Relaxed structures: Zn2GeSiN4

Biaxial strain was applied to Zn2GeSiN4 in the (100) plane. Positive strain is tensile. Indices refer to the conventional cell of the ordered crystal (Pc). The atoms and the rest of the lattice relaxed, so that the only stress is the imposed one.

Zn2GeSiN4 (Pc), -0.5% biaxial strain in the (100) plane, relaxed in PBE (Quantum ESPRESSO):
{"group": "Pc", "cell": {"a": 5.171, "b": 6.372, "c": 5.361, "beta": 90.02}, "sites": [["Ge", "2a", 0.5008, 0.1283, 0.0729], ["N", "2a", 0.3399, 0.3603, 0.9328], ["N", "2a", 0.3958, 0.1135, 0.4045], ["N", "2a", 0.8632, 0.1505, 0.0534], ["N", "2a", 0.9005, 0.4052, 0.6092], ["Si", "2a", 0.0001, 0.3784, 0.9242], ["Zn", "2a", 0.502, 0.38, 0.5859], ["Zn", "2a", 0.9998, 0.1299, 0.4171]]}

Zn2GeSiN4 (Pc), +0.5% biaxial strain in the (100) plane, relaxed in PBE (Quantum ESPRESSO):
{"group": "Pc", "cell": {"a": 5.147, "b": 6.436, "c": 5.414, "beta": 90.01}, "sites": [["Ge", "2a", 0.5001, 0.128, 0.0726], ["N", "2a", 0.3414, 0.3601, 0.9331], ["N", "2a", 0.3968, 0.1127, 0.4036], ["N", "2a", 0.8643, 0.1513, 0.0529], ["N", "2a", 0.9014, 0.4061, 0.6104], ["Si", "2a", 0.9996, 0.3789, 0.9247], ["Zn", "2a", 0.5002, 0.3794, 0.586], ["Zn", "2a", 0.9982, 0.13, 0.4167]]}

Zn2GeSiN4 (Pc), +1% biaxial strain in the (100) plane, relaxed in PBE (Quantum ESPRESSO):
{"group": "Pc", "cell": {"a": 5.135, "b": 6.468, "c": 5.441, "beta": 90.01}, "sites": [["Ge", "2a", 0.4997, 0.1279, 0.0724], ["N", "2a", 0.3421, 0.36, 0.9333], ["N", "2a", 0.3974, 0.1123, 0.4031], ["N", "2a", 0.8648, 0.1517, 0.0527], ["N", "2a", 0.9018, 0.4066, 0.611], ["Si", "2a", 0.9994, 0.3792, 0.9249], ["Zn", "2a", 0.4994, 0.3791, 0.5861], ["Zn", "2a", 0.9975, 0.1301, 0.4164]]}

Zn2GeSiN4 (Pc), +1% biaxial strain in the (100) plane, other dimensions held, relaxed in PBE (Quantum ESPRESSO):
{"group": "Pc", "cell": {"a": 5.159, "b": 6.468, "c": 5.441, "beta": 90.01}, "sites": [["Ge", "2a", 0.4999, 0.1281, 0.0724], ["N", "2a", 0.3414, 0.3599, 0.9335], ["N", "2a", 0.3973, 0.1123, 0.4031], ["N", "2a", 0.8643, 0.1517, 0.0526], ["N", "2a", 0.9018, 0.4065, 0.611], ["Si", "2a", 0.9996, 0.3791, 0.925], ["Zn", "2a", 0.4997, 0.3793, 0.5862], ["Zn", "2a", 0.9981, 0.1299, 0.4162]]}
